Relaxed structures: SrZn2Sb2

In SrZn2Sb2, every Zn atom was replaced by Mg or Cd. Each began in the structure of SrZn2Sb2, and the atoms and the lattice relaxed within its symmetry.

SrZn2Sb2 (P-3m1), relaxed in PBEsol (VASP):
{"group": "P-3m1", "cell": {"a": 4.481, "c": 7.609}, "sites": [["Sb", "2d", "1/3", "2/3", 0.2701], ["Sr", "1a", 0, 0, 0], ["Zn", "2d", "1/3", "2/3", 0.6347]]}

SrZn2Sb2 (P-3m1), relaxed in PBE (GPAW):
{"group": "P-3m1", "cell": {"a": 4.551, "c": 7.76}, "sites": [["Sb", "2d", "1/3", "2/3", 0.2712], ["Sr", "1a", 0, 0, 0], ["Zn", "2d", "1/3", "2/3", 0.6345]]}

SrCd2Sb2 (P-3m1), relaxed in PBEsol (VASP):
{"group": "P-3m1", "cell": {"a": 4.706, "c": 7.738}, "sites": [["Cd", "2d", "1/3", "2/3", 0.6321], ["Sb", "2d", "1/3", "2/3", 0.2494], ["Sr", "1a", 0, 0, 0]]}

SrCd2Sb2 (P-3m1), held on the lattice of SrZn2Sb2, relaxed in PBEsol (VASP):
{"group": "P-3m1", "cell": {"a": 4.481, "c": 7.609}, "sites": [["Cd", "2d", "1/3", "2/3", 0.6248], ["Sb", "2d", "1/3", "2/3", 0.2433], ["Sr", "1a", 0, 0, 0]]}

SrCd2Sb2 (P-3m1), held on the lattice of SrZn2Sb2, relaxed in PBE (GPAW):
{"group": "P-3m1", "cell": {"a": 4.551, "c": 7.759}, "sites": [["Cd", "2d", "1/3", "2/3", 0.6255], ["Sb", "2d", "1/3", "2/3", 0.2455], ["Sr", "1a", 0, 0, 0]]}
